Relaxed structures from a DFT study of interstitial P in GaN (P63mc)

They can include metastable forms and reference structures, such as a clean host or a free molecule. Learned potentials proposed many of the starting structures, and made any amorphous part.

A periodic cell (Ga36N36P, charge -3), relaxed in r2SCAN:
73
Lattice="9.5516 0 0 4.7758 8.2719 0 0 0 10.3689" pbc="T T T"
Ga 6.335 1.797 0.02
Ga 4.752 4.559 0.03
Ga 6.343 7.331 0.032
Ga 9.544 7.332 0.015
Ga 3.06 1.812 0.114
Ga 11.061 4.466 0.118
N 10.422 2.295 1.501
P 8.96 0.268 1.808
N 12.78 7.035 1.807
N 6.261 1.899 1.94
N 8.005 4.614 1.894
N 3.313 1.787 2.042
N 4.803 4.562 1.969
N 6.597 7.225 1.963
N 9.649 7.357 1.967
N 11.154 4.665 2.052
Ga 1.614 0.869 2.557
Ga 4.838 0.896 2.63
Ga 9.526 3.548 2.62
Ga 3.164 3.647 2.583
Ga 6.41 3.71 2.583
Ga 4.92 6.379 2.595
Ga 8.126 6.377 2.592
Ga 11.199 6.446 2.629
Ga 7.939 1.707 2.963
N 1.587 0.927 4.544
N 4.783 6.435 4.545
N 4.769 0.911 4.585
N 3.198 3.681 4.558
N 6.35 3.712 4.574
N 9.614 3.739 4.644
N 8.002 6.427 4.555
N 11.163 6.459 4.582
N 7.876 0.937 4.802
Ga 6.389 7.354 5.137
Ga 3.173 1.844 5.172
Ga 9.545 1.867 5.175
Ga 4.765 4.604 5.2
Ga 7.976 4.588 5.188
Ga 11.185 4.623 5.208
Ga 9.574 7.357 5.216
Ga 12.744 7.362 5.192
Ga 6.29 1.883 5.266
N 3.166 1.832 7.126
N 9.544 1.82 7.13
N 7.932 4.583 7.136
N 6.365 7.317 7.081
N 6.289 1.86 7.181
N 4.75 4.572 7.151
N 11.154 4.577 7.155
N 9.547 7.346 7.158
N 12.728 7.301 7.152
Ga 1.584 0.882 7.735
Ga 7.909 0.908 7.69
Ga 4.728 0.911 7.835
Ga 3.163 3.651 7.831
Ga 6.346 3.678 7.817
Ga 9.541 3.663 7.756
Ga 4.785 6.41 7.765
Ga 7.949 6.421 7.779
Ga 11.124 6.393 7.805
N 1.602 0.829 9.627
N 7.839 0.866 9.592
N 9.491 3.638 9.656
N 6.344 3.655 9.746
N 11.087 6.341 9.727
N 4.788 6.365 9.689
N 7.953 6.42 9.705
N 4.708 0.904 9.763
N 3.152 3.642 9.776
Ga 12.706 7.272 10.243
Ga 9.518 1.724 10.312
Ga 7.958 4.581 10.343

A periodic cell (Ga36N36P, charge -1), relaxed in r2SCAN:
73
Lattice="9.5516 0 0 4.7758 8.2719 0 0 0 10.3689" pbc="T T T"
Ga 8.031 4.514 0.007
Ga 4.801 4.595 0.003
P 9.097 1.847 1.593
N 3.205 1.828 1.881
N 6.189 1.812 1.918
N 4.778 4.588 1.944
N 11.149 4.627 1.882
N 12.655 7.213 1.908
N 9.513 7.336 1.939
N 6.334 7.388 1.933
N 7.944 4.648 1.972
Ga 3.151 3.656 2.541
Ga 7.627 0.704 2.622
Ga 4.705 0.894 2.576
Ga 6.377 3.638 2.558
Ga 4.751 6.433 2.562
Ga 11.093 6.398 2.567
Ga 7.908 6.453 2.579
Ga 1.811 0.845 2.735
Ga 9.589 3.95 2.762
N 10.105 2.158 2.897
N 4.79 0.909 4.522
N 7.92 0.887 4.521
N 3.178 3.67 4.502
N 6.366 3.674 4.515
N 4.78 6.425 4.516
N 7.955 6.445 4.525
N 11.146 6.452 4.516
N 1.736 0.815 4.694
N 9.529 3.863 4.71
Ga 9.609 1.872 4.881
Ga 4.77 4.583 5.146
Ga 3.242 1.848 5.199
Ga 6.366 1.844 5.152
Ga 7.901 4.647 5.211
Ga 11.189 4.641 5.2
Ga 6.378 7.292 5.215
Ga 9.545 7.348 5.17
Ga 12.745 7.34 5.157
N 9.565 1.831 7.002
N 6.357 1.845 7.086
N 3.236 1.86 7.122
N 4.784 4.588 7.109
N 7.919 4.613 7.134
N 11.2 4.617 7.118
N 6.372 7.295 7.139
N 9.547 7.339 7.121
N 12.745 7.325 7.09
Ga 1.625 0.9 7.6
Ga 7.963 0.915 7.63
Ga 9.561 3.694 7.597
Ga 4.796 0.906 7.762
Ga 3.204 3.679 7.773
Ga 6.367 3.668 7.774
Ga 4.775 6.417 7.769
Ga 7.963 6.42 7.814
Ga 11.15 6.441 7.764
N 1.711 0.87 9.541
N 9.604 3.732 9.524
N 7.929 0.883 9.557
N 4.806 0.899 9.695
N 3.212 3.677 9.719
N 6.387 3.666 9.724
N 4.788 6.432 9.719
N 11.152 6.444 9.699
N 7.97 6.402 9.752
Ga 9.645 1.815 9.899
Ga 3.215 1.821 10.31
Ga 6.403 1.821 10.34
Ga 11.147 4.598 10.304
Ga 6.378 7.376 10.338
Ga 12.747 7.37 10.33
Ga 9.555 7.343 10.352

A periodic cell (Ga36N36P, charge +1), relaxed in r2SCAN:
73
Lattice="9.5516 0 0 4.7758 8.2719 0 0 0 10.3689" pbc="T T T"
Ga 3.346 1.84 0.018
Ga 4.825 4.6 0.013
Ga 7.985 4.616 0.006
Ga 11.204 4.683 0.03
Ga 6.318 7.441 0.03
Ga 9.545 7.353 0.015
Ga 6.369 1.868 0.094
Ga 12.727 7.241 0.083
P 9.312 1.016 0.59
N 3.136 1.805 1.963
N 6.326 1.814 2.034
N 11.106 4.542 1.967
N 4.769 4.574 1.959
N 7.949 4.556 1.958
N 6.377 7.314 2.011
N 9.54 7.327 1.966
N 12.677 7.283 2.043
N 9.384 1.741 2.142
Ga 4.739 0.879 2.624
Ga 9.509 3.648 2.617
Ga 3.177 3.659 2.581
Ga 6.35 3.66 2.628
Ga 4.761 6.407 2.622
Ga 7.964 6.399 2.591
Ga 11.09 6.381 2.645
Ga 1.593 0.852 2.678
Ga 7.795 0.811 2.798
N 3.202 3.683 4.516
N 7.981 6.422 4.536
N 1.599 0.917 4.617
N 4.799 0.899 4.562
N 6.368 3.661 4.572
N 9.556 3.656 4.584
N 4.765 6.423 4.569
N 11.141 6.435 4.583
N 7.952 0.9 4.698
Ga 3.236 1.862 5.144
Ga 9.558 1.836 5.249
Ga 4.783 4.589 5.202
Ga 7.945 4.603 5.173
Ga 11.176 4.595 5.157
Ga 6.377 7.299 5.156
Ga 9.548 7.343 5.222
Ga 6.357 1.841 5.262
Ga 12.738 7.321 5.264
N 3.295 1.885 7.06
N 7.921 4.636 7.108
N 11.215 4.641 7.09
N 6.375 7.292 7.084
N 6.415 1.841 7.207
N 4.8 4.596 7.151
N 9.556 7.359 7.174
N 12.759 7.377 7.212
N 9.623 1.876 7.314
Ga 1.793 0.832 7.562
Ga 9.559 3.876 7.626
Ga 4.813 0.925 7.819
Ga 3.216 3.688 7.771
Ga 6.38 3.681 7.811
Ga 4.791 6.424 7.801
Ga 7.957 6.45 7.826
Ga 11.159 6.454 7.806
Ga 7.981 0.925 7.865
N 2.049 0.834 9.44
Ga 10.262 2.228 9.497
N 9.634 3.984 9.553
N 3.208 3.682 9.742
N 4.781 6.41 9.737
N 11.149 6.463 9.747
N 4.887 0.915 9.76
N 6.412 3.669 9.762
N 7.937 6.451 9.767
N 7.887 0.853 9.911

A periodic cell (Ga36N36P, charge +3), relaxed in r2SCAN:
73
Lattice="9.5516 0 0 4.7758 8.2719 0 0 0 10.3689" pbc="T T T"
Ga 12.778 7.413 0.011
Ga 3.205 1.879 0.056
P 0.452 0.491 1.012
N 6.415 1.865 1.936
N 4.799 4.637 1.93
N 7.967 4.614 1.933
N 11.143 4.587 1.941
N 9.533 7.385 1.933
N 6.251 7.574 1.872
N 3.267 1.898 1.997
N 12.664 7.347 1.99
N 9.702 1.723 2.097
Ga 4.837 0.939 2.595
Ga 3.214 3.741 2.603
Ga 6.366 3.699 2.579
Ga 9.574 3.696 2.58
Ga 4.705 6.427 2.616
Ga 11.09 6.419 2.593
Ga 8.003 6.453 2.578
Ga 7.893 0.896 2.68
Ga 1.862 1.065 2.921
N 4.772 0.937 4.537
N 3.188 3.699 4.545
N 6.357 3.7 4.511
N 9.549 3.676 4.538
N 11.116 6.444 4.527
N 4.779 6.454 4.54
N 7.939 6.473 4.508
N 7.956 0.941 4.604
N 1.618 0.948 4.761
Ga 7.938 4.616 5.121
Ga 6.338 1.882 5.162
Ga 9.521 1.877 5.228
Ga 4.779 4.608 5.178
Ga 11.154 4.621 5.157
Ga 6.359 7.325 5.214
Ga 12.712 7.338 5.151
Ga 9.553 7.379 5.176
Ga 3.261 1.904 5.261
N 6.296 1.879 7.089
N 4.761 4.591 7.119
N 7.922 4.625 7.066
N 11.166 4.63 7.1
N 12.724 7.331 7.081
N 9.554 7.377 7.126
N 3.181 1.863 7.2
N 6.359 7.332 7.183
N 9.516 1.87 7.291
Ga 1.616 0.901 7.591
Ga 7.802 0.865 7.633
Ga 9.546 3.848 7.663
Ga 4.728 6.409 7.738
Ga 7.997 6.43 7.725
Ga 4.767 0.928 7.805
Ga 3.176 3.709 7.795
Ga 6.352 3.696 7.757
Ga 11.145 6.452 7.776
Ga 9.394 1.958 9.502
N 7.824 0.927 9.575
N 9.562 3.792 9.641
N 4.739 0.936 9.748
N 3.168 3.673 9.739
N 6.374 3.697 9.711
N 4.758 6.388 9.679
N 8.05 6.403 9.683
N 11.186 6.465 9.729
N 1.506 0.93 9.991
Ga 6.43 7.14 10.118
Ga 6.337 1.867 10.351
Ga 4.765 4.576 10.352
Ga 7.964 4.579 10.358
Ga 11.165 4.635 10.365
Ga 9.602 7.374 10.36

A periodic cell (Ga36N36P, charge +5), relaxed in r2SCAN:
73
Lattice="9.5516 0 0 4.7758 8.2719 0 0 0 10.3689" pbc="T T T"
Ga 4.804 4.57 0.015
Ga 11.242 4.599 0.042
Ga 3.212 1.863 0.081
Ga 7.956 4.641 0.106
Ga 6.38 7.311 0.071
Ga 9.574 7.342 0.062
Ga 12.794 7.308 0.054
P 9.628 1.801 0.176
Ga 6.278 1.803 0.25
N 9.624 1.831 1.843
N 4.822 4.561 1.944
N 3.224 1.826 1.998
N 7.986 4.596 2.004
N 11.18 4.578 1.953
N 6.407 7.341 1.985
N 12.777 7.339 2.001
N 9.573 7.351 1.991
N 6.4 1.829 2.127
Ga 1.688 0.875 2.633
Ga 7.981 0.869 2.648
Ga 3.223 3.661 2.619
Ga 9.592 3.728 2.598
Ga 4.834 6.399 2.588
Ga 11.148 6.422 2.587
Ga 4.773 0.884 2.681
Ga 6.396 3.704 2.656
Ga 7.996 6.443 2.655
N 9.574 3.691 4.54
N 4.855 6.403 4.522
N 11.125 6.407 4.523
N 1.62 0.918 4.57
N 4.78 0.919 4.625
N 3.21 3.662 4.566
N 6.4 3.714 4.6
N 7.988 6.454 4.603
N 7.997 0.892 4.693
Ga 6.317 1.902 5.099
Ga 9.655 1.898 5.112
Ga 12.768 7.147 5.05
Ga 3.197 1.841 5.248
Ga 4.779 4.599 5.173
Ga 7.994 4.629 5.184
Ga 11.187 4.597 5.16
Ga 6.395 7.354 5.224
Ga 9.581 7.351 5.231
Ga 7.965 0.725 6.82
N 12.754 7.197 7.048
N 4.726 4.636 7.124
N 11.202 4.62 7.139
N 3.174 1.825 7.221
N 6.449 1.867 7.227
N 9.49 1.869 7.194
N 7.99 4.606 7.19
N 6.368 7.385 7.2
N 9.587 7.37 7.184
Ga 9.664 3.776 7.64
Ga 6.278 3.833 7.665
Ga 1.563 0.933 7.837
Ga 4.789 0.913 7.845
Ga 3.201 3.667 7.801
Ga 4.793 6.449 7.809
Ga 11.155 6.449 7.81
Ga 7.986 6.486 7.815
Ga 7.914 2.33 8.666
N 6.505 3.562 9.686
N 3.221 3.655 9.739
N 4.817 6.407 9.749
N 4.794 0.912 9.795
N 9.517 3.375 9.841
N 7.986 6.434 9.762
N 11.176 6.435 9.757
N 1.414 1.025 9.893
N 8.198 1.039 10.048

A periodic cell (Ga36N36P, charge -2, atomic moments summing to 0.7 μB), relaxed in r2SCAN:
73
Lattice="9.5516 0 0 4.7758 8.2719 0 0 0 10.3689" pbc="T T T"
Ga 6.351 1.804 0.015
Ga 4.755 4.57 0.018
Ga 6.37 7.32 0.019
Ga 9.559 7.328 0.008
Ga 3.116 1.804 0.081
Ga 11.089 4.51 0.077
N 10.316 2.272 1.62
P 8.99 0.272 1.819
N 12.781 7.047 1.803
N 6.229 1.914 1.947
N 7.997 4.579 1.927
N 6.584 7.211 1.947
N 3.288 1.782 2.011
N 4.783 4.566 1.958
N 11.177 4.686 2.012
N 9.638 7.349 1.965
Ga 1.62 0.859 2.577
Ga 4.803 0.892 2.628
Ga 3.157 3.638 2.572
Ga 9.585 3.649 2.607
Ga 6.365 3.728 2.587
Ga 4.908 6.373 2.596
Ga 8.107 6.372 2.594
Ga 11.202 6.455 2.621
Ga 7.839 1.635 2.956
N 3.188 3.672 4.548
N 4.783 6.433 4.543
N 1.595 0.915 4.555
N 4.769 0.911 4.583
N 6.344 3.705 4.568
N 9.582 3.698 4.595
N 7.999 6.417 4.554
N 11.161 6.452 4.573
N 7.876 0.969 4.783
Ga 3.173 1.839 5.187
Ga 9.564 1.846 5.204
Ga 4.754 4.602 5.2
Ga 7.965 4.584 5.192
Ga 11.166 4.605 5.19
Ga 6.39 7.345 5.153
Ga 9.568 7.353 5.21
Ga 12.745 7.368 5.182
Ga 6.278 1.887 5.286
N 3.17 1.827 7.138
N 9.551 1.817 7.143
N 4.75 4.574 7.149
N 7.938 4.574 7.135
N 11.143 4.573 7.135
N 6.372 7.32 7.1
N 9.546 7.345 7.149
N 12.729 7.316 7.134
N 6.295 1.858 7.19
Ga 7.915 0.911 7.709
Ga 1.59 0.882 7.764
Ga 4.735 0.905 7.833
Ga 3.161 3.652 7.818
Ga 6.346 3.68 7.818
Ga 9.541 3.659 7.768
Ga 4.782 6.415 7.759
Ga 7.957 6.412 7.78
Ga 11.128 6.399 7.777
N 7.865 0.886 9.607
N 1.617 0.842 9.665
N 9.515 3.644 9.672
N 4.796 6.381 9.685
N 7.973 6.405 9.711
N 11.106 6.362 9.702
N 4.739 0.897 9.76
N 3.16 3.642 9.765
N 6.352 3.662 9.75
Ga 12.716 7.289 10.241
Ga 9.543 1.742 10.343
Ga 7.969 4.57 10.356

A periodic cell (Ga36N36P, atomic moments summing to 0.6 μB), relaxed in r2SCAN:
73
Lattice="9.5516 0 0 4.7758 8.2719 0 0 0 10.3689" pbc="T T T"
P 9.202 1.652 1.602
N 3.212 1.831 1.889
N 6.225 1.831 1.903
N 4.781 4.595 1.94
N 7.97 4.568 1.937
N 11.156 4.617 1.887
N 12.666 7.232 1.903
N 9.522 7.33 1.933
N 6.354 7.371 1.934
Ga 3.166 3.662 2.546
Ga 4.726 0.897 2.566
Ga 6.358 3.65 2.567
Ga 4.754 6.434 2.567
Ga 7.929 6.411 2.558
Ga 11.107 6.396 2.564
Ga 7.603 0.713 2.65
Ga 1.864 0.819 2.769
Ga 9.605 3.955 2.77
N 10.074 2.13 2.879
N 4.797 0.91 4.513
N 7.922 0.894 4.534
N 3.182 3.671 4.503
N 6.368 3.675 4.516
N 4.779 6.429 4.515
N 7.96 6.43 4.504
N 11.151 6.451 4.511
N 1.73 0.824 4.702
N 9.542 3.837 4.702
Ga 9.602 1.863 4.933
Ga 4.772 4.59 5.15
Ga 6.363 1.85 5.168
Ga 3.254 1.857 5.204
Ga 7.906 4.637 5.211
Ga 11.198 4.642 5.204
Ga 6.38 7.281 5.211
Ga 9.547 7.346 5.158
Ga 12.747 7.338 5.166
N 9.56 1.839 7.031
N 6.351 1.849 7.098
N 3.23 1.863 7.124
N 4.779 4.592 7.108
N 7.918 4.616 7.134
N 11.192 4.617 7.124
N 6.368 7.3 7.133
N 9.543 7.343 7.111
N 12.741 7.327 7.096
Ga 1.627 0.899 7.603
Ga 7.952 0.91 7.631
Ga 9.555 3.71 7.602
Ga 4.788 0.908 7.761
Ga 3.202 3.682 7.775
Ga 6.358 3.673 7.77
Ga 4.772 6.42 7.769
Ga 7.959 6.43 7.801
Ga 11.144 6.444 7.76
N 1.68 0.891 9.554
N 7.931 0.9 9.575
N 9.575 3.761 9.552
N 4.791 0.907 9.697
N 3.201 3.682 9.721
N 6.377 3.674 9.72
N 4.781 6.439 9.719
N 7.96 6.429 9.743
N 11.143 6.448 9.696
Ga 9.619 1.871 9.859
Ga 3.198 1.83 10.311
Ga 6.381 1.826 10.321
Ga 7.991 4.57 10.334
Ga 11.146 4.607 10.309
Ga 6.365 7.387 10.332
Ga 9.555 7.352 10.348
Ga 12.736 7.367 10.32
Ga 4.79 4.601 10.366

A periodic cell (Ga36N36P, charge +2, atomic moments summing to 0.7 μB), relaxed in r2SCAN:
73
Lattice="9.5516 0 0 4.7758 8.2719 0 0 0 10.3689" pbc="T T T"
Ga 3.338 1.836 0.022
Ga 4.811 4.603 0.015
Ga 7.98 4.588 0.018
Ga 11.19 4.65 0.037
Ga 6.384 7.382 0.008
Ga 9.556 7.35 0.018
Ga 6.343 1.887 0.1
Ga 12.715 7.221 0.068
P 9.265 1.024 0.634
N 3.137 1.822 1.964
N 6.31 1.834 2.034
N 4.76 4.591 1.957
N 7.937 4.569 1.964
N 11.103 4.558 1.973
N 6.362 7.346 1.982
N 9.538 7.338 1.964
N 12.684 7.321 2.026
N 9.369 1.772 2.116
Ga 4.731 0.888 2.629
Ga 3.174 3.674 2.589
Ga 6.336 3.676 2.638
Ga 9.503 3.688 2.634
Ga 4.757 6.418 2.62
Ga 7.959 6.416 2.587
Ga 11.09 6.398 2.645
Ga 1.607 0.878 2.68
Ga 7.756 0.838 2.819
N 3.2 3.689 4.521
N 7.982 6.427 4.527
N 1.602 0.92 4.617
N 4.803 0.905 4.565
N 6.364 3.668 4.578
N 9.557 3.66 4.591
N 4.766 6.428 4.562
N 11.147 6.443 4.583
N 7.96 0.911 4.706
Ga 3.243 1.871 5.146
Ga 6.38 7.297 5.149
Ga 9.567 1.841 5.248
Ga 4.78 4.596 5.205
Ga 7.941 4.608 5.171
Ga 11.178 4.602 5.161
Ga 9.55 7.349 5.216
Ga 6.355 1.851 5.266
Ga 12.743 7.325 5.26
N 3.305 1.882 7.067
N 7.929 4.624 7.11
N 11.208 4.635 7.101
N 6.388 7.268 7.079
N 6.424 1.844 7.215
N 4.797 4.598 7.157
N 9.56 7.357 7.169
N 12.766 7.371 7.215
N 9.646 1.86 7.331
Ga 1.827 0.798 7.537
Ga 9.558 3.866 7.635
Ga 4.825 0.921 7.817
Ga 7.983 0.917 7.831
Ga 3.217 3.687 7.772
Ga 6.379 3.686 7.811
Ga 4.799 6.422 7.799
Ga 7.974 6.432 7.815
Ga 11.159 6.451 7.794
Ga 10.241 2.132 9.412
N 2.031 0.797 9.453
N 9.619 3.87 9.602
N 3.199 3.674 9.742
N 4.792 6.436 9.746
N 11.148 6.444 9.74
N 4.883 0.909 9.759
N 6.398 3.677 9.761
N 7.974 6.415 9.758
N 7.923 0.916 9.936

A periodic cell (Ga36N36P, charge +4, atomic moments summing to 0.8 μB), relaxed in r2SCAN:
73
Lattice="9.5516 0 0 4.7758 8.2719 0 0 0 10.3689" pbc="T T T"
Ga 4.791 4.59 0.028
Ga 9.583 7.337 0.046
Ga 3.214 1.873 0.062
Ga 7.966 4.621 0.096
Ga 11.238 4.592 0.056
Ga 6.381 7.312 0.052
Ga 12.796 7.319 0.07
P 9.648 1.819 0.196
Ga 6.244 1.844 0.271
N 9.643 1.833 1.865
N 3.232 1.837 1.983
N 4.81 4.575 1.964
N 7.988 4.594 2.001
N 11.196 4.591 1.973
N 6.41 7.337 1.967
N 9.58 7.348 1.977
N 12.776 7.341 2.016
N 6.395 1.837 2.138
Ga 1.704 0.87 2.616
Ga 7.987 0.878 2.64
Ga 3.223 3.667 2.642
Ga 9.603 3.734 2.597
Ga 4.836 6.407 2.598
Ga 8 6.442 2.641
Ga 11.153 6.422 2.602
Ga 4.768 0.879 2.671
Ga 6.391 3.717 2.658
N 1.646 0.903 4.535
N 9.572 3.692 4.525
N 4.851 6.405 4.532
N 11.127 6.402 4.539
N 4.773 0.911 4.602
N 3.202 3.665 4.589
N 6.393 3.716 4.59
N 7.989 6.458 4.579
N 7.999 0.893 4.672
Ga 6.312 1.897 5.092
Ga 9.68 1.888 5.079
Ga 12.765 7.167 5.061
Ga 3.201 1.836 5.247
Ga 4.781 4.598 5.194
Ga 7.992 4.633 5.173
Ga 11.166 4.589 5.198
Ga 6.4 7.353 5.22
Ga 9.577 7.35 5.229
Ga 7.993 0.762 6.828
N 6.384 1.845 7.145
N 9.595 1.82 7.064
N 4.735 4.621 7.143
N 7.974 4.661 7.134
N 12.746 7.215 7.056
N 3.183 1.824 7.218
N 11.143 4.584 7.176
N 6.37 7.375 7.195
N 9.586 7.365 7.179
Ga 9.573 3.699 7.682
Ga 6.316 3.812 7.68
Ga 1.58 0.924 7.815
Ga 4.788 0.908 7.823
Ga 3.184 3.67 7.804
Ga 4.788 6.444 7.802
Ga 11.148 6.428 7.807
Ga 7.986 6.481 7.798
Ga 7.856 2.274 8.706
N 6.435 3.61 9.738
N 3.222 3.666 9.744
N 4.808 6.425 9.747
N 4.799 0.912 9.784
N 7.992 6.425 9.754
N 11.189 6.437 9.761
N 1.422 1.028 9.887
N 9.602 3.405 9.931
N 8.21 1.046 10.116

A periodic cell (Ga36N36P, charge +3), relaxed in r2SCAN:
73
Lattice="9.5516 0 0 4.7758 8.2719 0 0 0 10.3689" pbc="T T T"
P 8.003 2.753 1.37
N 3.207 1.835 1.946
N 4.78 4.596 1.939
N 11.197 4.597 1.94
N 6.381 7.332 1.944
N 9.588 7.331 1.944
N 12.764 7.308 1.937
N 6.57 1.924 1.98
N 9.411 1.932 2.009
N 7.997 4.376 2.013
Ga 1.656 0.883 2.611
Ga 4.75 0.875 2.613
Ga 3.212 3.671 2.604
Ga 4.794 6.414 2.607
Ga 11.178 6.416 2.606
Ga 7.986 6.476 2.612
Ga 7.982 0.686 2.804
Ga 6.206 3.768 2.804
Ga 9.775 3.776 2.818
N 1.613 0.914 4.532
N 4.811 0.913 4.53
N 3.215 3.669 4.539
N 4.803 6.421 4.542
N 7.99 6.414 4.532
N 11.176 6.422 4.542
N 7.99 0.889 4.654
N 6.381 3.675 4.654
N 9.6 3.676 4.665
Ga 3.213 1.841 5.189
Ga 6.377 1.816 5.233
Ga 9.601 1.815 5.237
Ga 4.764 4.608 5.241
Ga 7.988 4.608 5.234
Ga 11.219 4.61 5.244
Ga 6.387 7.338 5.188
Ga 9.592 7.337 5.19
Ga 12.766 7.293 5.241
N 3.208 1.827 7.131
N 6.39 7.337 7.13
N 9.579 7.337 7.131
N 6.382 1.815 7.16
N 9.586 1.815 7.166
N 4.777 4.594 7.154
N 7.983 4.593 7.163
N 11.195 4.595 7.155
N 12.761 7.308 7.153
Ga 7.982 0.872 7.712
Ga 6.366 3.674 7.712
Ga 9.604 3.678 7.707
Ga 1.639 0.892 7.758
Ga 4.78 0.894 7.76
Ga 3.21 3.659 7.795
Ga 4.804 6.42 7.792
Ga 7.984 6.444 7.758
Ga 11.166 6.42 7.794
N 7.988 0.848 9.66
N 1.641 0.896 9.73
N 4.785 0.897 9.731
N 3.215 3.662 9.743
N 6.346 3.692 9.662
N 9.634 3.696 9.66
N 4.81 6.424 9.74
N 7.988 6.447 9.731
N 11.17 6.425 9.742
Ga 6.384 1.817 10.13
Ga 9.591 1.82 10.109
Ga 7.989 4.597 10.106
Ga 4.791 4.593 10.343
Ga 11.19 4.595 10.344
Ga 12.766 7.323 10.341
Ga 3.213 1.839 10.357
Ga 6.385 7.337 10.356
Ga 9.591 7.337 10.355

A periodic cell (Ga36N36P, charge -1), relaxed in r2SCAN:
73
Lattice="9.5516 0 0 4.7758 8.2719 0 0 0 10.3689" pbc="T T T"
Ga 11.441 4.797 0.038
Ga 9.503 1.616 0.157
Ga 7.696 4.72 0.168
N 8.937 3.367 0.338
N 3.17 1.853 1.925
N 6.355 1.864 1.909
N 4.73 4.625 1.928
N 11.158 4.636 1.943
N 6.346 7.373 1.932
N 9.53 7.378 1.927
N 12.71 7.35 1.928
N 9.557 1.675 2.125
N 7.786 4.733 2.134
Ga 9.465 3.662 2.307
Ga 1.633 0.894 2.633
Ga 4.767 0.945 2.561
Ga 7.894 0.892 2.606
Ga 3.163 3.682 2.572
Ga 6.278 3.681 2.61
Ga 4.762 6.46 2.58
Ga 7.928 6.533 2.637
Ga 11.111 6.461 2.574
N 9.519 3.689 4.425
N 4.753 0.936 4.524
N 7.884 0.909 4.529
N 3.176 3.679 4.505
N 6.292 3.663 4.532
N 4.765 6.459 4.534
N 11.116 6.473 4.507
N 1.619 0.912 4.555
N 7.94 6.508 4.558
Ga 9.525 1.822 5.005
Ga 7.904 4.626 5.006
Ga 11.121 4.614 5.04
Ga 6.329 1.848 5.188
Ga 3.173 1.858 5.19
Ga 4.737 4.62 5.178
Ga 6.349 7.375 5.232
Ga 9.536 7.38 5.192
Ga 12.711 7.358 5.178
N 9.498 1.758 6.941
N 7.838 4.63 6.942
N 11.151 4.628 6.973
N 6.325 1.844 7.133
N 3.152 1.855 7.138
N 4.726 4.622 7.111
N 12.706 7.342 7.111
N 9.524 7.359 7.139
N 6.351 7.372 7.169
Ga 9.463 3.653 7.318
Ga 7.937 0.916 7.717
Ga 6.326 3.704 7.718
Ga 4.737 0.925 7.786
Ga 1.525 0.977 7.767
Ga 3.125 3.701 7.753
Ga 7.951 6.387 7.769
Ga 11.11 6.413 7.757
Ga 4.752 6.451 7.767
P 9.842 3.882 9.382
N 1.578 0.943 9.729
N 4.764 0.943 9.726
N 7.944 0.911 9.658
N 3.321 3.711 9.695
N 6.318 3.715 9.66
N 4.793 6.478 9.721
N 7.945 6.456 9.732
N 11.217 6.581 9.7
Ga 3.172 1.89 10.337
Ga 6.394 1.886 10.316
Ga 4.81 4.644 10.347
Ga 9.563 7.363 10.339
Ga 12.768 7.413 10.348
Ga 6.382 7.395 10.353

A periodic cell (Ga36N36P, charge -1), relaxed in r2SCAN:
73
Lattice="9.5516 0 0 4.7758 8.2719 0 0 0 10.3689" pbc="T T T"
Ga 11.132 4.542 0.011
Ga 4.802 4.581 0.023
P 9.957 1.92 1.687
N 3.341 1.816 1.915
N 6.335 1.803 1.893
N 8.009 4.619 1.891
N 6.459 7.237 1.924
N 12.801 7.375 1.943
N 4.836 4.57 1.962
N 11.242 4.684 1.962
N 9.602 7.33 1.953
Ga 1.892 0.736 2.632
Ga 4.823 0.892 2.581
Ga 3.222 3.647 2.567
Ga 6.469 3.621 2.562
Ga 4.828 6.416 2.579
Ga 8.022 6.393 2.579
Ga 11.22 6.458 2.588
Ga 9.598 3.919 2.727
Ga 7.684 0.775 2.8
N 8.882 2.111 2.969
N 1.644 0.877 4.542
N 4.764 0.9 4.53
N 6.416 3.648 4.524
N 3.226 3.664 4.526
N 4.799 6.409 4.535
N 7.981 6.436 4.528
N 11.173 6.429 4.533
N 9.628 3.837 4.684
N 7.808 0.771 4.765
Ga 9.493 1.848 4.892
Ga 3.194 1.837 5.171
Ga 6.313 1.834 5.225
Ga 4.824 4.568 5.16
Ga 7.967 4.615 5.198
Ga 11.239 4.628 5.218
Ga 6.383 7.328 5.177
Ga 9.584 7.336 5.177
Ga 12.752 7.25 5.258
N 9.549 1.822 7.009
N 3.208 1.837 7.106
N 6.329 1.851 7.148
N 4.799 4.575 7.124
N 7.936 4.602 7.124
N 11.207 4.597 7.145
N 6.38 7.314 7.11
N 9.581 7.328 7.129
N 12.76 7.274 7.179
Ga 1.599 0.906 7.642
Ga 7.945 0.889 7.617
Ga 9.569 3.677 7.618
Ga 4.77 0.895 7.773
Ga 3.213 3.66 7.789
Ga 6.378 3.668 7.791
Ga 4.806 6.399 7.797
Ga 7.978 6.427 7.771
Ga 11.16 6.406 7.825
N 9.56 3.724 9.547
N 1.648 0.885 9.579
N 7.898 0.871 9.568
N 4.781 0.89 9.705
N 3.209 3.663 9.737
N 6.39 3.664 9.736
N 4.803 6.421 9.744
N 7.985 6.433 9.709
N 11.166 6.41 9.76
Ga 9.51 1.819 9.968
Ga 3.189 1.815 10.34
Ga 6.378 1.806 10.325
Ga 8.007 4.586 10.321
Ga 6.394 7.365 10.344
Ga 9.575 7.337 10.367
Ga 12.762 7.369 10.351
